Relaxed structures: Rb3Mn2Br7

Films of Rb3Mn2Br7 were cut with (001) or (100) faces. Each has the bulk's composition, and bare surfaces. The in-plane lattice was held at the bulk's, and all atoms relaxed.

Rb3Mn2Br7 (I4/mmm), spin-polarized, not the ground state, relaxed in HSE06 (our DFT code):
{"group": "I4/mmm", "cell": {"a": 5.398, "c": 27.702}, "sites": [["Br", "2b", 0, 0, 0.5], ["Br", "4e", 0, 0, 0.3059], ["Br", "8g", 0, 0.5, 0.0951], ["Mn", "4e", 0, 0, 0.4009], ["Rb", "2a", 0, 0, 0], ["Rb", "4e", 0, 0, 0.1806]]}

Rb3Mn2Br7 (I4/mmm), spin-polarized, not the ground state, relaxed in LDA (SIESTA):
{"group": "I4/mmm", "cell": {"a": 5.169, "c": 26.599}, "sites": [["Br", "2b", 0, 0, 0.5], ["Br", "4e", 0, 0, 0.3037], ["Br", "8g", 0, 0.5, 0.0944], ["Mn", "4e", 0, 0, 0.3995], ["Rb", "2a", 0, 0, 0], ["Rb", "4e", 0, 0, 0.1797]]}

The (001) surface of Rb3Mn2Br7 (I4/mmm), 13.6 Å film, spin-polarized, not the ground state, relaxed in HSE06 (our DFT code):
12
Lattice="5.3989 0 0 0 5.3989 0 0 0 23.5592" pbc="T T F"
Br 0 0 6.405
Rb 2.699 2.699 6.848
Mn 0 0 9.016
Br 2.699 0 9.155
Br 0 2.699 9.155
Br 0 0 11.78
Rb 2.699 2.699 11.78
Br 2.699 0 14.405
Br 0 2.699 14.405
Mn 0 0 14.543
Rb 2.699 2.699 16.712
Br 0 0 17.154

The (001) surface of Rb3Mn2Br7 (I4/mmm), 13.6 Å film, spin-polarized, not the ground state, relaxed in PBEsol (our DFT code):
12
Lattice="5.2822 0 0 0 5.2822 0 0 0 23.5592" pbc="T T F"
Br 0 0 6.499
Rb 2.641 2.641 6.956
Mn 0 0 9.062
Br 2.641 0 9.217
Br 0 2.641 9.217
Br 0 0 11.78
Rb 2.641 2.641 11.78
Br 2.641 0 14.342
Br 0 2.641 14.342
Mn 0 0 14.497
Rb 2.641 2.641 16.603
Br 0 0 17.06

The (001) surface of Rb3Mn2Br7 (I4/mmm), 13.6 Å film, spin-polarized, not the ground state, relaxed in r2SCAN (our DFT code):
12
Lattice="5.356 0 0 0 5.356 0 0 0 23.5592" pbc="T T F"
Br 0 0 6.417
Rb 2.678 2.678 6.862
Mn 0 0 9.026
Br 2.678 0 9.169
Br 0 2.678 9.169
Br 0 0 11.78
Rb 2.678 2.678 11.78
Br 2.678 0 14.39
Br 0 2.678 14.39
Mn 0 0 14.534
Rb 2.678 2.678 16.697
Br 0 0 17.142

The (001) surface of Rb3Mn2Br7 (I4/mmm), 13.6 Å film, spin-polarized, not the ground state, relaxed in r2SCAN+rVV10 (our DFT code):
12
Lattice="5.3019 0 0 0 5.3019 0 0 0 23.5592" pbc="T T F"
Br 0 0 6.431
Rb 2.651 2.651 6.885
Mn 0 0 9.036
Br 2.651 0 9.194
Br 0 2.651 9.194
Br 0 0 11.78
Rb 2.651 2.651 11.78
Br 2.651 0 14.365
Br 0 2.651 14.365
Mn 0 0 14.523
Rb 2.651 2.651 16.674
Br 0 0 17.128

The (001) surface of Rb3Mn2Br7 (I4/mmm), 13.6 Å film, spin-polarized, not the ground state, relaxed in LDA (SIESTA):
12
Lattice="5.1691 0 0 0 5.1691 0 0 0 23.5592" pbc="T T F"
Br 0 0 6.554
Rb 2.585 2.585 7.054
Mn 0 0 9.081
Br 2.585 0 9.279
Br 0 2.585 9.279
Br 0 0 11.78
Rb 2.585 2.585 11.78
Br 2.585 0 14.28
Br 0 2.585 14.28
Mn 0 0 14.478
Rb 2.585 2.585 16.505
Br 0 0 17.005

The (100) surface of Rb3Mn2Br7 (I4/mmm), 7.9 Å film, spin-polarized, not the ground state, relaxed in HSE06 (our DFT code):
36
Lattice="5.3989 0 0 0 27.6893 0 0 0 18.2824" pbc="T T F"
Br 2.699 0 5.667
Br 0 2.496 6.371
Br 0 25.193 6.371
Mn 2.699 2.495 6.541
Br 0 11.057 6.482
Br 0 16.633 6.482
Mn 2.699 25.194 6.541
Br 2.699 5.092 6.69
Br 2.699 22.597 6.69
Rb 2.699 8.562 6.785
Rb 2.699 13.845 6.846
Rb 2.699 19.127 6.785
Rb 0 0 9.141
Br 2.699 2.057 9.141
Rb 0 4.681 9.141
Br 0 8.289 9.141
Mn 0 10.989 9.141
Br 2.699 11.139 9.141
Br 0 13.845 9.141
Br 2.699 16.55 9.141
Mn 0 16.701 9.141
Br 0 19.401 9.141
Rb 0 23.008 9.141
Br 2.699 25.632 9.141
Rb 2.699 13.845 11.436
Rb 2.699 8.562 11.497
Rb 2.699 19.127 11.497
Br 2.699 5.092 11.592
Br 2.699 22.597 11.592
Mn 2.699 2.495 11.742
Mn 2.699 25.194 11.742
Br 0 11.057 11.8
Br 0 16.633 11.8
Br 0 2.496 11.911
Br 0 25.193 11.911
Br 2.699 0 12.615

The (100) surface of Rb3Mn2Br7 (I4/mmm), 7.9 Å film, spin-polarized, not the ground state, relaxed in PBEsol (our DFT code):
36
Lattice="5.2822 0 0 0 27.1574 0 0 0 18.2824" pbc="T T F"
Br 2.641 0 5.767
Br 0 2.447 6.406
Br 0 24.71 6.406
Br 0 10.852 6.527
Br 0 16.305 6.527
Mn 2.641 2.458 6.601
Mn 2.641 24.699 6.601
Br 2.641 5.006 6.761
Rb 2.641 8.413 6.836
Rb 2.641 18.744 6.836
Br 2.641 22.152 6.761
Rb 2.641 13.579 6.89
Rb 0 0 9.141
Br 2.641 2.019 9.141
Rb 0 4.57 9.141
Br 0 8.127 9.141
Mn 0 10.775 9.141
Br 2.641 10.935 9.141
Br 0 13.579 9.141
Br 2.641 16.222 9.141
Mn 0 16.382 9.141
Br 0 19.031 9.141
Rb 0 22.587 9.141
Br 2.641 25.138 9.141
Rb 2.641 8.413 11.447
Rb 2.641 13.579 11.392
Rb 2.641 18.744 11.447
Br 2.641 5.006 11.521
Br 2.641 22.152 11.521
Mn 2.641 2.458 11.681
Mn 2.641 24.699 11.681
Br 0 10.852 11.756
Br 0 16.305 11.756
Br 0 2.447 11.877
Br 0 24.71 11.877
Br 2.641 0 12.515

The (100) surface of Rb3Mn2Br7 (I4/mmm), 7.9 Å film, spin-polarized, not the ground state, relaxed in r2SCAN (our DFT code):
36
Lattice="5.356 0 0 0 27.5411 0 0 0 18.2824" pbc="T T F"
Br 2.678 0 5.741
Br 0 2.497 6.367
Br 0 25.044 6.367
Br 0 11.016 6.483
Br 0 16.525 6.483
Mn 2.678 2.504 6.562
Mn 2.678 25.038 6.562
Br 2.678 5.093 6.736
Br 2.678 22.448 6.736
Rb 2.678 8.537 6.793
Rb 2.678 13.771 6.845
Rb 2.678 19.004 6.793
Rb 0 0 9.141
Br 2.678 2.061 9.141
Rb 0 4.662 9.141
Br 0 8.244 9.141
Mn 0 10.938 9.141
Br 2.678 11.087 9.141
Br 0 13.771 9.141
Br 2.678 16.454 9.141
Mn 0 16.603 9.141
Br 0 19.297 9.141
Rb 0 22.879 9.141
Br 2.678 25.48 9.141
Rb 2.678 13.771 11.437
Br 2.678 5.093 11.546
Rb 2.678 8.537 11.489
Rb 2.678 19.004 11.489
Br 2.678 22.448 11.546
Mn 2.678 2.504 11.721
Mn 2.678 25.038 11.721
Br 0 11.016 11.8
Br 0 16.525 11.8
Br 0 2.497 11.916
Br 0 25.044 11.916
Br 2.678 0 12.542

The (100) surface of Rb3Mn2Br7 (I4/mmm), 7.9 Å film, spin-polarized, not the ground state, relaxed in r2SCAN+rVV10 (our DFT code):
36
Lattice="5.3019 0 0 0 27.3235 0 0 0 18.2824" pbc="T T F"
Br 2.651 0 5.794
Br 0 2.501 6.363
Br 0 24.823 6.363
Br 0 10.947 6.481
Br 0 16.376 6.481
Mn 2.651 2.511 6.577
Mn 2.651 24.813 6.577
Br 2.651 5.095 6.787
Rb 2.651 8.496 6.804
Rb 2.651 13.662 6.842
Rb 2.651 18.827 6.804
Br 2.651 22.228 6.787
Rb 0 0 9.141
Br 2.651 2.052 9.141
Rb 0 4.64 9.141
Br 0 8.18 9.141
Mn 0 10.859 9.141
Br 2.651 11.016 9.141
Br 0 13.662 9.141
Br 2.651 16.307 9.141
Mn 0 16.464 9.141
Br 0 19.144 9.141
Rb 0 22.684 9.141
Br 2.651 25.271 9.141
Rb 2.651 13.662 11.441
Br 2.651 5.095 11.495
Rb 2.651 8.496 11.478
Rb 2.651 18.827 11.478
Br 2.651 22.228 11.495
Mn 2.651 2.511 11.705
Mn 2.651 24.813 11.705
Br 0 10.947 11.801
Br 0 16.376 11.801
Br 0 2.501 11.92
Br 0 24.823 11.92
Br 2.651 0 12.489

The (100) surface of Rb3Mn2Br7 (I4/mmm), 7.9 Å film, spin-polarized, not the ground state, relaxed in LDA (SIESTA):
36
Lattice="5.1691 0 0 0 26.6015 0 0 0 18.2824" pbc="T T F"
Br 2.585 0 5.901
Br 0 2.444 6.426
Br 0 24.158 6.426
Br 0 10.653 6.549
Br 0 15.949 6.549
Mn 2.585 2.46 6.662
Mn 2.585 24.141 6.662
Br 2.585 4.984 6.915
Rb 2.585 8.286 6.899
Rb 2.585 13.301 6.919
Rb 2.585 18.316 6.899
Br 2.585 21.618 6.915
Rb 0 0 9.141
Br 2.585 1.964 9.141
Rb 0 4.495 9.141
Br 0 7.948 9.141
Mn 0 10.553 9.141
Br 2.585 10.747 9.141
Br 0 13.301 9.141
Br 2.585 15.855 9.141
Mn 0 16.048 9.141
Br 0 18.654 9.141
Rb 0 22.107 9.141
Br 2.585 24.637 9.141
Br 2.585 4.984 11.368
Rb 2.585 8.286 11.383
Rb 2.585 13.301 11.364
Rb 2.585 18.316 11.383
Br 2.585 21.618 11.368
Mn 2.585 2.46 11.62
Mn 2.585 24.141 11.62
Br 0 10.653 11.734
Br 0 15.949 11.734
Br 0 2.444 11.857
Br 0 24.158 11.857
Br 2.585 0 12.381
